Relaxed structures: Pb2CuWO6

A uniaxial stress strained Pb2CuWO6 along [001]. Positive strain is tensile. Indices refer to the conventional cell of the ordered crystal (I4/m). The atoms and the rest of the lattice relaxed, so that the only stress is the imposed one.

Pb2CuWO6 (I4/m), +1% uniaxial strain along [001], spin-polarized, relaxed in PBEsol (VASP):
{"group": "I4/m", "cell": {"a": 5.32, "c": 8.964}, "sites": [["Cu", "2b", 0, 0, 0.5], ["O", "4e", 0, 0, 0.2182], ["O", "8h", 0.192, 0.6948, 0], ["Pb", "4d", 0, 0.5, 0.25], ["W", "2a", 0, 0, 0]]}

Pb2CuWO6 (I4/m), +2% uniaxial strain along [001], spin-polarized, relaxed in PBEsol (VASP):
{"group": "I4/m", "cell": {"a": 5.306, "c": 9.053}, "sites": [["Cu", "2b", 0, 0, 0.5], ["O", "4e", 0, 0, 0.2166], ["O", "8h", 0.1911, 0.6935, 0], ["Pb", "4d", 0, 0.5, 0.25], ["W", "2a", 0, 0, 0]]}

Pb2CuWO6 (I4/m), +3% uniaxial strain along [001], spin-polarized, relaxed in PBEsol (VASP):
{"group": "I4/m", "cell": {"a": 5.293, "c": 9.142}, "sites": [["Cu", "2b", 0, 0, 0.5], ["O", "4e", 0, 0, 0.215], ["O", "8h", 0.1903, 0.6924, 0], ["Pb", "4d", 0, 0.5, 0.25], ["W", "2a", 0, 0, 0]]}

Pb2CuWO6 (I4/m), +3% uniaxial strain along [001], other dimensions held, spin-polarized, relaxed in PBEsol (VASP):
{"group": "I4/m", "cell": {"a": 5.335, "c": 9.142}, "sites": [["Cu", "2b", 0, 0, 0.5], ["O", "4e", 0, 0, 0.2148], ["O", "8h", 0.1918, 0.6951, 0], ["Pb", "4d", 0, 0.5, 0.25], ["W", "2a", 0, 0, 0]]}
